Relaxed structures: Ga4SbAs3

A uniaxial stress strained Ga4SbAs3 along [001]. Positive strain is tensile. Indices refer to the conventional cell of the ordered crystal (Cm). On the hexagonal axes of the simpler crystal in which Sb and As aren't told apart, [001] is of the type <10-10>. The atoms and the rest of the lattice relaxed, so that the only stress is the imposed one.

Ga4SbAs3 (Cm), relaxed in N12 (VASP):
{"group": "Cm", "cell": {"a": 15.134, "b": 4.069, "c": 7.041, "beta": 117.67}, "sites": [["As", "2a", 0.1873, 0.5, 0.352], ["As", "2a", 0.4327, 0, 0.7647], ["As", "2a", 0.4414, 0.5, 0.2735], ["Ga", "2a", 0.0006, 0.5, 0.1628], ["Ga", "2a", 0.2489, 0, 0.5721], ["Ga", "2a", 0.2586, 0.5, 0.1051], ["Ga", "2a", 0.4919, 0.5, 0.6603], ["Sb", "2a", 0.1864, 0, 0.8573]]}

Ga4SbAs3 (Cm), relaxed in r2SCAN+SOC (our DFT code):
{"group": "Cm", "cell": {"a": 15.19, "b": 4.081, "c": 7.059, "beta": 117.65}, "sites": [["As", "2a", 0.1872, 0.5, 0.352], ["As", "2a", 0.4333, 0, 0.766], ["As", "2a", 0.4406, 0.5, 0.2733], ["Ga", "2a", 0.0006, 0.5, 0.1645], ["Ga", "2a", 0.2498, 0, 0.5721], ["Ga", "2a", 0.2576, 0.5, 0.1032], ["Ga", "2a", 0.4923, 0.5, 0.6609], ["Sb", "2a", 0.1864, 0, 0.8559]]}

Ga4SbAs3 (Cm), relaxed in HSE06 (our DFT code):
{"group": "Cm", "cell": {"a": 15.22, "b": 4.089, "c": 7.081, "beta": 117.68}, "sites": [["As", "2a", 0.1872, 0.5, 0.3519], ["As", "2a", 0.4335, 0, 0.7664], ["As", "2a", 0.4406, 0.5, 0.2735], ["Ga", "2a", 0.0004, 0.5, 0.1645], ["Ga", "2a", 0.2498, 0, 0.572], ["Ga", "2a", 0.2574, 0.5, 0.1027], ["Ga", "2a", 0.4924, 0.5, 0.661], ["Sb", "2a", 0.1865, 0, 0.8558]]}

Ga4SbAs3 (Cm), relaxed in LDA (SIESTA):
{"group": "Cm", "cell": {"a": 15.104, "b": 4.062, "c": 7.027, "beta": 117.68}, "sites": [["As", "2a", 0.0591, 0, 0.7266], ["As", "2a", 0.0667, 0.5, 0.2341], ["As", "2a", 0.3129, 0, 0.648], ["Ga", "2a", 0.0076, 0, 0.3391], ["Ga", "2a", 0.2423, 0, 0.8966], ["Ga", "2a", 0.2505, 0.5, 0.4277], ["Ga", "2a", 0.4995, 0, 0.8362], ["Sb", "2a", 0.3136, 0.5, 0.1438]]}

Ga4SbAs3 (Cm), -1.5% uniaxial strain along [001], relaxed in r2SCAN (our DFT code):
{"group": "Cm", "cell": {"a": 15.16, "b": 4.1, "c": 6.953, "beta": 117.25}, "sites": [["As", "2a", 0.1872, 0.5, 0.3541], ["As", "2a", 0.4329, 0, 0.7635], ["As", "2a", 0.4406, 0.5, 0.2708], ["Ga", "2a", 0.001, 0.5, 0.1641], ["Ga", "2a", 0.2498, 0, 0.5725], ["Ga", "2a", 0.2581, 0.5, 0.1036], ["Ga", "2a", 0.4923, 0.5, 0.6607], ["Sb", "2a", 0.1859, 0, 0.8584]]}

Ga4SbAs3 (Cm), -1.5% uniaxial strain along [001], relaxed in PBEsol (our DFT code):
{"group": "Cm", "cell": {"a": 15.127, "b": 4.096, "c": 6.942, "beta": 117.26}, "sites": [["As", "2a", 0.1871, 0.5, 0.3539], ["As", "2a", 0.4327, 0, 0.7634], ["As", "2a", 0.4411, 0.5, 0.271], ["Ga", "2a", 0.001, 0.5, 0.1639], ["Ga", "2a", 0.2495, 0, 0.5721], ["Ga", "2a", 0.2586, 0.5, 0.1038], ["Ga", "2a", 0.492, 0.5, 0.6609], ["Sb", "2a", 0.1858, 0, 0.8588]]}

Ga4SbAs3 (Cm), -1.5% uniaxial strain along [001], relaxed in N12 (VASP):
{"group": "Cm", "cell": {"a": 15.106, "b": 4.09, "c": 6.935, "beta": 117.27}, "sites": [["As", "2a", 0.1873, 0.5, 0.3537], ["As", "2a", 0.4323, 0, 0.7629], ["As", "2a", 0.4415, 0.5, 0.2714], ["Ga", "2a", 0.0011, 0.5, 0.1632], ["Ga", "2a", 0.2489, 0, 0.572], ["Ga", "2a", 0.2592, 0.5, 0.1043], ["Ga", "2a", 0.4918, 0.5, 0.6608], ["Sb", "2a", 0.1858, 0, 0.8594]]}

Ga4SbAs3 (Cm), -1.5% uniaxial strain along [001], relaxed in HSE06 (our DFT code):
{"group": "Cm", "cell": {"a": 15.192, "b": 4.108, "c": 6.976, "beta": 117.28}, "sites": [["As", "2a", 0.1871, 0.5, 0.3541], ["As", "2a", 0.4331, 0, 0.7639], ["As", "2a", 0.4406, 0.5, 0.2709], ["Ga", "2a", 0.0009, 0.5, 0.1642], ["Ga", "2a", 0.2498, 0, 0.5726], ["Ga", "2a", 0.2579, 0.5, 0.1032], ["Ga", "2a", 0.4924, 0.5, 0.6607], ["Sb", "2a", 0.186, 0, 0.8582]]}

Ga4SbAs3 (Cm), -1.5% uniaxial strain along [001], relaxed in LDA (SIESTA):
{"group": "Cm", "cell": {"a": 15.078, "b": 4.085, "c": 6.922, "beta": 117.28}, "sites": [["As", "2a", 0.187, 0.5, 0.354], ["As", "2a", 0.4328, 0, 0.7635], ["As", "2a", 0.441, 0.5, 0.271], ["Ga", "2a", 0.0009, 0.5, 0.164], ["Ga", "2a", 0.2495, 0, 0.5723], ["Ga", "2a", 0.2583, 0.5, 0.1032], ["Ga", "2a", 0.4923, 0.5, 0.6612], ["Sb", "2a", 0.1859, 0, 0.8587]]}

Ga4SbAs3 (Cm), +1.5% uniaxial strain along [001], relaxed in r2SCAN (our DFT code):
{"group": "Cm", "cell": {"a": 15.216, "b": 4.065, "c": 7.165, "beta": 118.04}, "sites": [["As", "2a", 0.1873, 0.5, 0.3501], ["As", "2a", 0.4336, 0, 0.768], ["As", "2a", 0.4406, 0.5, 0.2756], ["Ga", "2a", 0.0002, 0.5, 0.1648], ["Ga", "2a", 0.2497, 0, 0.5716], ["Ga", "2a", 0.2571, 0.5, 0.1027], ["Ga", "2a", 0.4923, 0.5, 0.6612], ["Sb", "2a", 0.1869, 0, 0.854]]}

Ga4SbAs3 (Cm), +1.5% uniaxial strain along [001], relaxed in PBEsol (our DFT code):
{"group": "Cm", "cell": {"a": 15.178, "b": 4.056, "c": 7.153, "beta": 118.07}, "sites": [["As", "2a", 0.1872, 0.5, 0.3499], ["As", "2a", 0.4336, 0, 0.7681], ["As", "2a", 0.4411, 0.5, 0.2759], ["Ga", "2a", 0.0001, 0.5, 0.1641], ["Ga", "2a", 0.2495, 0, 0.5715], ["Ga", "2a", 0.2575, 0.5, 0.1035], ["Ga", "2a", 0.4921, 0.5, 0.6608], ["Sb", "2a", 0.1869, 0, 0.854]]}

Ga4SbAs3 (Cm), +1.5% uniaxial strain along [001], relaxed in N12 (VASP):
{"group": "Cm", "cell": {"a": 15.161, "b": 4.052, "c": 7.146, "beta": 118.07}, "sites": [["As", "2a", 0.1874, 0.5, 0.3502], ["As", "2a", 0.4332, 0, 0.7672], ["As", "2a", 0.4413, 0.5, 0.2757], ["Ga", "2a", 0.0003, 0.5, 0.1636], ["Ga", "2a", 0.249, 0, 0.5717], ["Ga", "2a", 0.2579, 0.5, 0.1043], ["Ga", "2a", 0.4918, 0.5, 0.6603], ["Sb", "2a", 0.1868, 0, 0.8548]]}

Ga4SbAs3 (Cm), +1.5% uniaxial strain along [001], relaxed in HSE06 (our DFT code):
{"group": "Cm", "cell": {"a": 15.247, "b": 4.073, "c": 7.188, "beta": 118.09}, "sites": [["As", "2a", 0.1873, 0.5, 0.35], ["As", "2a", 0.4339, 0, 0.7686], ["As", "2a", 0.4406, 0.5, 0.2758], ["Ga", "2a", 0.0001, 0.5, 0.165], ["Ga", "2a", 0.2497, 0, 0.5715], ["Ga", "2a", 0.2568, 0.5, 0.102], ["Ga", "2a", 0.4924, 0.5, 0.6613], ["Sb", "2a", 0.187, 0, 0.8536]]}

Ga4SbAs3 (Cm), +1.5% uniaxial strain along [001], relaxed in LDA (SIESTA):
{"group": "Cm", "cell": {"a": 15.129, "b": 4.044, "c": 7.133, "beta": 118.09}, "sites": [["As", "2a", 0.1872, 0.5, 0.3499], ["As", "2a", 0.4337, 0, 0.7683], ["As", "2a", 0.441, 0.5, 0.2759], ["Ga", "2a", 0, 0.5, 0.1641], ["Ga", "2a", 0.2494, 0, 0.5718], ["Ga", "2a", 0.2572, 0.5, 0.1028], ["Ga", "2a", 0.4924, 0.5, 0.6612], ["Sb", "2a", 0.1869, 0, 0.8539]]}

Ga4SbAs3 (Cm), +3% uniaxial strain along [001], relaxed in r2SCAN (our DFT code):
{"group": "Cm", "cell": {"a": 15.246, "b": 4.049, "c": 7.271, "beta": 118.43}, "sites": [["As", "2a", 0.0593, 0, 0.7223], ["As", "2a", 0.066, 0.5, 0.2301], ["As", "2a", 0.3126, 0, 0.6517], ["Ga", "2a", 0.0002, 0.5, 0.8349], ["Ga", "2a", 0.0078, 0, 0.3387], ["Ga", "2a", 0.2433, 0, 0.8975], ["Ga", "2a", 0.2503, 0.5, 0.4288], ["Sb", "2a", 0.3127, 0.5, 0.1481]]}

Ga4SbAs3 (Cm), +3% uniaxial strain along [001], relaxed in PBEsol (our DFT code):
{"group": "Cm", "cell": {"a": 15.203, "b": 4.04, "c": 7.259, "beta": 118.48}, "sites": [["As", "2a", 0.1873, 0.5, 0.348], ["As", "2a", 0.4339, 0, 0.7702], ["As", "2a", 0.4411, 0.5, 0.2782], ["Ga", "2a", 0.2494, 0, 0.5708], ["Ga", "2a", 0.2569, 0.5, 0.1027], ["Ga", "2a", 0.4921, 0.5, 0.6613], ["Ga", "2a", 0.4997, 0, 0.1646], ["Sb", "2a", 0.1874, 0, 0.8519]]}

Ga4SbAs3 (Cm), +3% uniaxial strain along [001], relaxed in N12 (VASP):
{"group": "Cm", "cell": {"a": 15.186, "b": 4.037, "c": 7.251, "beta": 118.46}, "sites": [["As", "2a", 0.0588, 0, 0.7221], ["As", "2a", 0.0662, 0.5, 0.2303], ["As", "2a", 0.3125, 0, 0.6516], ["Ga", "2a", 0.0001, 0.5, 0.8353], ["Ga", "2a", 0.0081, 0, 0.3392], ["Ga", "2a", 0.2429, 0, 0.8969], ["Ga", "2a", 0.2508, 0.5, 0.4291], ["Sb", "2a", 0.3127, 0.5, 0.1476]]}

Ga4SbAs3 (Cm), +3% uniaxial strain along [001], relaxed in r2SCAN+SOC (our DFT code):
{"group": "Cm", "cell": {"a": 15.245, "b": 4.049, "c": 7.271, "beta": 118.43}, "sites": [["As", "2a", 0.0593, 0, 0.7223], ["As", "2a", 0.066, 0.5, 0.23], ["As", "2a", 0.3126, 0, 0.6517], ["Ga", "2a", 0.0002, 0.5, 0.8349], ["Ga", "2a", 0.0078, 0, 0.3388], ["Ga", "2a", 0.2433, 0, 0.8976], ["Ga", "2a", 0.2503, 0.5, 0.4289], ["Sb", "2a", 0.3127, 0.5, 0.1481]]}

Ga4SbAs3 (Cm), +3% uniaxial strain along [001], relaxed in HSE06 (our DFT code):
{"group": "Cm", "cell": {"a": 15.267, "b": 4.058, "c": 7.294, "beta": 118.51}, "sites": [["As", "2a", 0.1875, 0.5, 0.3481], ["As", "2a", 0.4341, 0, 0.7706], ["As", "2a", 0.4407, 0.5, 0.2781], ["Ga", "2a", 0.2493, 0, 0.5704], ["Ga", "2a", 0.2561, 0.5, 0.1005], ["Ga", "2a", 0.4926, 0.5, 0.6623], ["Ga", "2a", 0.4999, 0, 0.166], ["Sb", "2a", 0.1876, 0, 0.8518]]}

Ga4SbAs3 (Cm), +3% uniaxial strain along [001], relaxed in LDA (SIESTA):
{"group": "Cm", "cell": {"a": 15.153, "b": 4.028, "c": 7.238, "beta": 118.5}, "sites": [["As", "2a", 0.1873, 0.5, 0.3481], ["As", "2a", 0.4341, 0, 0.7704], ["As", "2a", 0.441, 0.5, 0.2782], ["Ga", "2a", 0.2494, 0, 0.5712], ["Ga", "2a", 0.2566, 0.5, 0.1021], ["Ga", "2a", 0.4923, 0.5, 0.6615], ["Ga", "2a", 0.4996, 0, 0.1645], ["Sb", "2a", 0.1874, 0, 0.8519]]}

Ga4SbAs3 (Cm), +3% uniaxial strain along [001], other dimensions held, relaxed in r2SCAN (our DFT code):
{"group": "Cm", "cell": {"a": 15.288, "b": 4.082, "c": 7.271, "beta": 118.35}, "sites": [["As", "2a", 0.1875, 0.5, 0.3493], ["As", "2a", 0.434, 0, 0.769], ["As", "2a", 0.4406, 0.5, 0.2767], ["Ga", "2a", 0.2498, 0, 0.5715], ["Ga", "2a", 0.2566, 0.5, 0.1024], ["Ga", "2a", 0.4922, 0.5, 0.661], ["Ga", "2a", 0.4998, 0, 0.165], ["Sb", "2a", 0.1873, 0, 0.853]]}

Ga4SbAs3 (Cm), +3% uniaxial strain along [001], other dimensions held, relaxed in PBEsol (our DFT code):
{"group": "Cm", "cell": {"a": 15.253, "b": 4.074, "c": 7.259, "beta": 118.36}, "sites": [["As", "2a", 0.1874, 0.5, 0.3492], ["As", "2a", 0.434, 0, 0.7692], ["As", "2a", 0.4409, 0.5, 0.277], ["Ga", "2a", 0.2495, 0, 0.5713], ["Ga", "2a", 0.2568, 0.5, 0.1027], ["Ga", "2a", 0.4921, 0.5, 0.6609], ["Ga", "2a", 0.4997, 0, 0.1644], ["Sb", "2a", 0.1874, 0, 0.8531]]}

Ga4SbAs3 (Cm), +3% uniaxial strain along [001], other dimensions held, relaxed in N12 (VASP):
{"group": "Cm", "cell": {"a": 15.233, "b": 4.068, "c": 7.251, "beta": 118.37}, "sites": [["As", "2a", 0.1876, 0.5, 0.3495], ["As", "2a", 0.434, 0, 0.769], ["As", "2a", 0.4408, 0.5, 0.2767], ["Ga", "2a", 0.2495, 0, 0.5713], ["Ga", "2a", 0.2567, 0.5, 0.1028], ["Ga", "2a", 0.492, 0.5, 0.6605], ["Ga", "2a", 0.4998, 0, 0.1648], ["Sb", "2a", 0.1874, 0, 0.8532]]}

Ga4SbAs3 (Cm), +3% uniaxial strain along [001], other dimensions held, relaxed in HSE06 (our DFT code):
{"group": "Cm", "cell": {"a": 15.32, "b": 4.089, "c": 7.294, "beta": 118.39}, "sites": [["As", "2a", 0.1876, 0.5, 0.3492], ["As", "2a", 0.4341, 0, 0.7697], ["As", "2a", 0.4405, 0.5, 0.277], ["Ga", "2a", 0.2494, 0, 0.5708], ["Ga", "2a", 0.256, 0.5, 0.1003], ["Ga", "2a", 0.4927, 0.5, 0.662], ["Ga", "2a", 0.4999, 0, 0.1659], ["Sb", "2a", 0.1876, 0, 0.8529]]}

Ga4SbAs3 (Cm), +3% uniaxial strain along [001], other dimensions held, relaxed in LDA (SIESTA):
{"group": "Cm", "cell": {"a": 15.203, "b": 4.062, "c": 7.238, "beta": 118.38}, "sites": [["As", "2a", 0.1874, 0.5, 0.3492], ["As", "2a", 0.4341, 0, 0.7694], ["As", "2a", 0.4408, 0.5, 0.277], ["Ga", "2a", 0.2494, 0, 0.5715], ["Ga", "2a", 0.2565, 0.5, 0.102], ["Ga", "2a", 0.4924, 0.5, 0.6611], ["Ga", "2a", 0.4997, 0, 0.1644], ["Sb", "2a", 0.1874, 0, 0.853]]}
